Crystal record: VMoAs2 (P-3m1)

VMoAs2 was modelled from VCrAs2 (P-3m1; itself made from CrAs by substitution) by replacing Cr by Mo.

VASP relaxed the cell in PBE, with PBE PAW potentials (V_sv, As, Mo_sv), a 500 eV cutoff, Gaussian smearing of 0.1 eV. A copy was also relaxed with the machine-learned potential MACE-MPA-0.

Computing times, on virtual CPUs of a shared server
Method | k-points | One run
PBE (VASP) | 11×11×6 | 2.1 min on 1 CPU
MACE-MPA-0 | n/a | under 1 s on 1 CPU
One run is the wall time to compute the 4-atom cell from scratch, at fixed geometry with those k-points, plus any analysis of its bands, orbitals and charges, which differs between methods.

The cell's proportions changed by 23% as it relaxed. The density of states is a broadened average over interpolated bands, and can be 20% or more from the value at the Fermi level itself. The Fermi velocity is from interpolated bands, which at times puts it 10 to 20% too low.

data_VMoAs2
_symmetry_space_group_name_H-M 'P-3m1'
_symmetry_Int_Tables_number 164
_cell_length_a 3.3
_cell_length_b 3.3
_cell_length_c 6.686
_cell_angle_alpha 90
_cell_angle_beta 90
_cell_angle_gamma 120
loop_
_atom_site_label
_atom_site_fract_x
_atom_site_fract_y
_atom_site_fract_z
V1 0 0 0
Mo1 0 0 0.5
As1 0.3333 0.6667 0.2417

Formation energy (eV/atom): PBE gives −0.344, MACE-MPA-0 gives −0.326
Volume per atom (Å³): PBE gives 15.76, MACE-MPA-0 gives 15.64
Bulk modulus (GPa): MACE-MPA-0 gives 168
Density of states at E_F (states/eV per atom): PBE gives 0.59
Mean Fermi velocity (10⁵ m/s): PBE gives 3.2

It has no band gap in PBE, and the states at the Fermi level are mainly V d and Mo d.

At 0 K, MACE-MPA-0 finds no imaginary vibration in a supercell of 16 atoms.